Relaxed structures: Sr3Ca3As4P2

In Sr3Ca3As4P2, one P atom in 6 was replaced by Si, Ge or Sn. All runs used one cell of 36 atoms, in which the atoms and the lattice relaxed.

Sr3Ca3As4P2 (P-62m), relaxed in r2SCAN+D3(BJ)-ATM:
{"group": "P-62m", "cell": {"a": 7.939, "c": 6.036}, "sites": [["As", "4h", "1/3", "2/3", 0.2051], ["Ca", "3f", 0, 0.3049, 0], ["P", "2e", 0, 0, 0.3074], ["Sr", "3g", 0, 0.6471, 0.5]]}

Si substituting for P in Sr3Ca3As4P2 (P-62m), 1 in 6, spin-polarized, relaxed in r2SCAN:
{"group": "R3m", "cell": {"a": 13.84, "c": 18.282}, "sites": [["As", "18c", 0.0001, 0.3346, 0.901], ["As", "18c", 0.0002, 0.333, 0.099], ["Ca", "9b", 0.2016, 0.1008, 0.1668], ["Ca", "9b", 0.2025, 0.1013, 0.5003], ["Ca", "9b", 0.2045, 0.1023, 0.8321], ["P", "3a", 0, 0, 0.0651], ["P", "3a", 0, 0, 0.2708], ["P", "3a", 0, 0, 0.398], ["P", "3a", 0, 0, 0.6021], ["P", "3a", 0, 0, 0.729], ["Si", "3a", 0, 0, 0.9364], ["Sr", "9b", 0.0945, 0.5473, 0.6671], ["Sr", "9b", 0.0973, 0.5487, 0.333], ["Sr", "9b", 0.0984, 0.5492, 0.0003]]}

Si substituting for P in Sr3Ca3As4P2 (P-62m), 1 in 6, spin-polarized, relaxed in PBEsol:
{"group": "R3m", "cell": {"a": 13.719, "c": 17.974}, "sites": [["As", "18c", 0.0001, 0.3346, 0.9022], ["As", "18c", 0.0003, 0.3329, 0.0978], ["Ca", "9b", 0.2015, 0.1007, 0.1667], ["Ca", "9b", 0.2025, 0.1013, 0.5003], ["Ca", "9b", 0.2049, 0.1025, 0.832], ["P", "3a", 0, 0, 0.066], ["P", "3a", 0, 0, 0.2699], ["P", "3a", 0, 0, 0.3988], ["P", "3a", 0, 0, 0.6015], ["P", "3a", 0, 0, 0.7301], ["Si", "3a", 0, 0, 0.9351], ["Sr", "9b", 0.0958, 0.5479, 0.667], ["Sr", "9b", 0.0983, 0.5491, 0.3331], ["Sr", "9b", 0.0994, 0.5497, 0.0003]]}

Si substituting for P in Sr3Ca3As4P2 (P-62m), 1 in 6, spin-polarized, relaxed in r2SCAN+D3(BJ)-ATM:
{"group": "R3m", "cell": {"a": 13.765, "c": 18.189}, "sites": [["As", "18c", 0.0001, 0.3346, 0.9012], ["As", "18c", 0.0002, 0.333, 0.0988], ["Ca", "9b", 0.2012, 0.1006, 0.1668], ["Ca", "9b", 0.2022, 0.1011, 0.5003], ["Ca", "9b", 0.2042, 0.1021, 0.8321], ["P", "3a", 0, 0, 0.0653], ["P", "3a", 0, 0, 0.2707], ["P", "3a", 0, 0, 0.3981], ["P", "3a", 0, 0, 0.602], ["P", "3a", 0, 0, 0.7292], ["Si", "3a", 0, 0, 0.9362], ["Sr", "9b", 0.0944, 0.5472, 0.667], ["Sr", "9b", 0.0971, 0.5485, 0.333], ["Sr", "9b", 0.0982, 0.5491, 0.0003]]}

Ge substituting for P in Sr3Ca3As4P2 (P-62m), 1 in 6, spin-polarized, relaxed in r2SCAN:
{"group": "R3m", "cell": {"a": 13.845, "c": 18.288}, "sites": [["As", "18c", 0.0001, 0.3347, 0.9011], ["As", "18c", 0.0004, 0.3341, 0.7656], ["Ca", "9b", 0.2014, 0.1007, 0.167], ["Ca", "9b", 0.2024, 0.1012, 0.5003], ["Ca", "9b", 0.2059, 0.1029, 0.8316], ["Ge", "3a", 0, 0, 0.9331], ["P", "3a", 0, 0, 0.0674], ["P", "3a", 0, 0, 0.2712], ["P", "3a", 0, 0, 0.3984], ["P", "3a", 0, 0, 0.6022], ["P", "3a", 0, 0, 0.729], ["Sr", "9b", 0.0957, 0.5479, 0.6672], ["Sr", "9b", 0.0973, 0.5486, 0.3331], ["Sr", "9b", 0.0986, 0.5493, 0.0003]]}

Ge substituting for P in Sr3Ca3As4P2 (P-62m), 1 in 6, spin-polarized, relaxed in PBEsol:
{"group": "R3m", "cell": {"a": 13.726, "c": 17.982}, "sites": [["As", "18c", 0.0005, 0.3343, 0.7645], ["As", "18c", 0.0014, 0.3334, 0.2356], ["Ca", "9b", 0.2014, 0.1007, 0.1669], ["Ca", "9b", 0.2023, 0.1011, 0.5004], ["Ca", "9b", 0.2064, 0.1032, 0.8315], ["Ge", "3a", 0, 0, 0.9316], ["P", "3a", 0, 0, 0.0681], ["P", "3a", 0, 0, 0.2703], ["P", "3a", 0, 0, 0.3992], ["P", "3a", 0, 0, 0.6016], ["P", "3a", 0, 0, 0.7301], ["Sr", "9b", 0.0969, 0.5484, 0.6672], ["Sr", "9b", 0.0982, 0.5491, 0.3332], ["Sr", "9b", 0.0997, 0.5498, 0.0003]]}

Ge substituting for P in Sr3Ca3As4P2 (P-62m), 1 in 6, spin-polarized, relaxed in r2SCAN+D3(BJ)-ATM:
{"group": "R3m", "cell": {"a": 13.772, "c": 18.197}, "sites": [["As", "18c", 0.0001, 0.3347, 0.9012], ["As", "18c", 0.0004, 0.3329, 0.0988], ["Ca", "9b", 0.2011, 0.1006, 0.167], ["Ca", "9b", 0.2021, 0.1011, 0.5003], ["Ca", "9b", 0.2055, 0.1028, 0.8316], ["Ge", "3a", 0, 0, 0.9329], ["P", "3a", 0, 0, 0.0675], ["P", "3a", 0, 0, 0.2711], ["P", "3a", 0, 0, 0.3985], ["P", "3a", 0, 0, 0.602], ["P", "3a", 0, 0, 0.7292], ["Sr", "9b", 0.0956, 0.5478, 0.6672], ["Sr", "9b", 0.0971, 0.5485, 0.3331], ["Sr", "9b", 0.0984, 0.5492, 0.0003]]}

Sn substituting for P in Sr3Ca3As4P2 (P-62m), 1 in 6, spin-polarized, relaxed in r2SCAN:
{"group": "R3m", "cell": {"a": 13.902, "c": 18.357}, "sites": [["As", "18c", 0.0002, 0.3348, 0.7657], ["As", "18c", 0.0024, 0.3335, 0.2343], ["Ca", "9b", 0.2015, 0.1007, 0.5008], ["Ca", "9b", 0.2015, 0.1008, 0.1674], ["Ca", "9b", 0.2128, 0.1064, 0.8288], ["P", "3a", 0, 0, 0.0725], ["P", "3a", 0, 0, 0.272], ["P", "3a", 0, 0, 0.3989], ["P", "3a", 0, 0, 0.6019], ["P", "3a", 0, 0, 0.7285], ["Sn", "3a", 0, 0, 0.9289], ["Sr", "9b", 0.0918, 0.5459, 0.6686], ["Sr", "9b", 0.0974, 0.5487, 0.3333], ["Sr", "9b", 0.0996, 0.5498, 0]]}

Sn substituting for P in Sr3Ca3As4P2 (P-62m), 1 in 6, spin-polarized, relaxed in PBEsol:
{"group": "R3m", "cell": {"a": 13.785, "c": 18.034}, "sites": [["As", "18c", 0.0002, 0.3352, 0.7646], ["As", "18c", 0.0026, 0.3337, 0.2356], ["Ca", "9b", 0.2012, 0.1006, 0.5009], ["Ca", "9b", 0.2016, 0.1008, 0.1673], ["Ca", "9b", 0.2139, 0.1069, 0.8287], ["P", "3a", 0, 0, 0.0729], ["P", "3a", 0, 0, 0.2707], ["P", "3a", 0, 0, 0.3996], ["P", "3a", 0, 0, 0.6017], ["P", "3a", 0, 0, 0.7302], ["Sn", "3a", 0, 0, 0.9268], ["Sr", "9b", 0.0934, 0.5467, 0.6685], ["Sr", "9b", 0.0984, 0.5492, 0.3336], ["Sr", "9b", 0.1007, 0.5503, 0]]}

Sn substituting for P in Sr3Ca3As4P2 (P-62m), 1 in 6, spin-polarized, relaxed in r2SCAN+D3(BJ)-ATM:
{"group": "R3m", "cell": {"a": 13.827, "c": 18.265}, "sites": [["As", "18c", 0.0002, 0.3348, 0.7656], ["As", "18c", 0.0024, 0.3335, 0.2345], ["Ca", "9b", 0.2012, 0.1006, 0.5008], ["Ca", "9b", 0.2012, 0.1006, 0.1674], ["Ca", "9b", 0.2125, 0.1062, 0.8288], ["P", "3a", 0, 0, 0.0725], ["P", "3a", 0, 0, 0.2718], ["P", "3a", 0, 0, 0.399], ["P", "3a", 0, 0, 0.6018], ["P", "3a", 0, 0, 0.7288], ["Sn", "3a", 0, 0, 0.9288], ["Sr", "9b", 0.0917, 0.5458, 0.6685], ["Sr", "9b", 0.0971, 0.5486, 0.3333], ["Sr", "9b", 0.0993, 0.5497, 0]]}
